Trigonal BeMgO2 from first principles

This crystal was built from BeZnO2 (P3m1; itself made from BeO by substitution) by replacing Zn by Mg.

We optimised the atoms and lattice with plane-wave PBE in VASP, keeping the symmetry. We then ran the hybrid HSE06 (VASP) on the result. For comparison we relaxed it with the machine-learned potential SevenNet-0.

Computing times, on virtual CPUs of a shared server
Method | k-points | One run
PBE (VASP) | 9×9×2 | 77 s on 1 CPU
mBJ (VASP) | 9×9×2 | 2.9 min on 1 CPU
HSE06 (VASP) | 5×5×1 | 6.3 min on 1 CPU
SevenNet-0 | n/a | under 1 s on 1 CPU
One run is the wall time to compute the 12-atom cell from scratch, at fixed geometry with those k-points, plus any analysis of its bands, orbitals and charges, which differs between methods.

Property | Method and value
Band gap (eV) | PBE gives 3.90, HSE06 gives 5.54
Formation energy (eV/atom) | PBE gives −2.530, SevenNet-0 gives −2.537
Volume per atom (Å³) | PBE gives 9.61, SevenNet-0 gives 9.60
Bulk modulus (GPa) | SevenNet-0 gives 135
Harmonic-mean electron mass (m_e) | PBE gives 0.545

In PBE the gap is direct; the valence edge is mainly O p; the conduction edge is mainly O s and Mg s.

At 0 K, SevenNet-0 finds no imaginary vibration in a supercell of 48 atoms.

data_BeMgO2
_symmetry_space_group_name_H-M 'P3m1'
_symmetry_Int_Tables_number 156
_cell_length_a 3.023
_cell_length_b 3.023
_cell_length_c 14.571
_cell_angle_alpha 90
_cell_angle_beta 90
_cell_angle_gamma 120
loop_
_atom_site_label
_atom_site_fract_x
_atom_site_fract_y
_atom_site_fract_z
Be1 0.3333 0.6667 0.0173
Be2 0.3333 0.6667 0.3069
Be3 0.6667 0.3333 0.1623
O1 0.3333 0.6667 0.9076
O2 0.6667 0.3333 0.7216
O3 0.3333 0.6667 0.533
O4 0.6667 0.3333 0.3432
O5 0.3333 0.6667 0.1968
O6 0.6667 0.3333 0.0519
Mg1 0.6667 0.3333 0.8567
Mg2 0.3333 0.6667 0.6681
Mg3 0.6667 0.3333 0.4795

Mg has 4 O at 1.90 to 1.99 Å; Be has 4 O at 1.60 to 1.82 Å.